YbCo2O4 (P2/m)

This crystal was derived from YbFe2O4 (R-3m) by replacing Fe by Co.

r2SCAN: meta-GGA DFT (VASP), gave the structure
PBEsol: plane-wave DFT (VASP), relaxed for itself

Computing times, on virtual CPUs of a shared AMD EPYC server
Method | k-points | One run
r2SCAN (VASP) | 9×5×4 | 10 min on 16 CPUs
PBEsol (VASP) | 9×5×4 | 3.9 min on 8 CPUs
HSE06 (VASP) | 5×3×2 | 35 min on 16 CPUs
One run is the wall time to compute the 14-atom cell from scratch, at fixed geometry with those k-points, plus any analysis of its bands, orbitals and charges, which differs between methods.

To within 0.02 Å, the relaxed crystal has the higher symmetry C2/m. A machine-learned potential finds that this structure, once disturbed, distorts and gains at least 14 meV per atom. In a test of crystals so near a higher symmetry, about one in twenty had stopped over 1 meV per atom short of its minimum. r2SCAN often misses the gap of magnetic compounds like this one. r2SCAN: The 4f electrons are frozen in the core as in Yb2+, so there are no 4f levels or moments. PBEsol: The 4f electrons are frozen in the core as in Yb2+, so there are no 4f levels or moments. r2SCAN (VASP): With the Yb_2 pseudopotential, volumes can be far from those in all-electron runs with the same functional: YbO's is 5% smaller and YbF2's over 10% smaller, while YbS's is 4% larger. PBEsol (VASP): With the Yb_2 pseudopotential, volumes can be far from those in all-electron runs with the same functional: YbO's is 5% smaller and YbF2's over 10% smaller, while YbS's is 4% larger. The density of states is a broadened average over interpolated bands, and can be 20% or more from the value at the Fermi level itself. Bulk YbCo2O4 was computed with one antiparallel order, which can lower its symmetry. At its relaxed geometry under PBEsol, the parallel order ends about 105 meV per magnetic atom higher, and no other order was tried. That test may not hold for r2SCAN, which finds much larger moments.

The crystal is monoclinic (P2/m). Its primitive cell in extended XYZ format, in Å:
14
Lattice="1.6624 2.8794 0 -5.1547 2.976 -0.0358 -1.6738 0.9664 8.1903" pbc="T T T"
O -5.172 2.986 3.236
O -1.656 0.956 4.918
O -5.12 2.956 7.013
O -1.709 0.987 1.142
O -1.764 2.938 3.253
O -3.402 3.883 4.902
O -1.711 2.907 7.03
O -3.455 3.914 1.124
Co -5.181 2.991 5.257
Co -1.648 0.951 2.897
Co -1.773 2.943 5.275
Co -3.393 3.879 2.879
Yb 0 0 0
Yb -1.746 2.928 -0.018

Method | Formation energy (eV/atom) | Volume per atom (Å³) | Density of states within 0.4 eV of E_F (states/eV per atom)
r2SCAN | −1.911 | 11.59 | 0.57
PBEsol | −1.653 | 11.22 | 0.81

It has no band gap in r2SCAN, and the states at the Fermi level are mainly Co d and O p.

At 0 K, the machine-learned potential PET-OMat-S finds it unstable, with imaginary vibration at the zone centre (down to 230i cm⁻¹).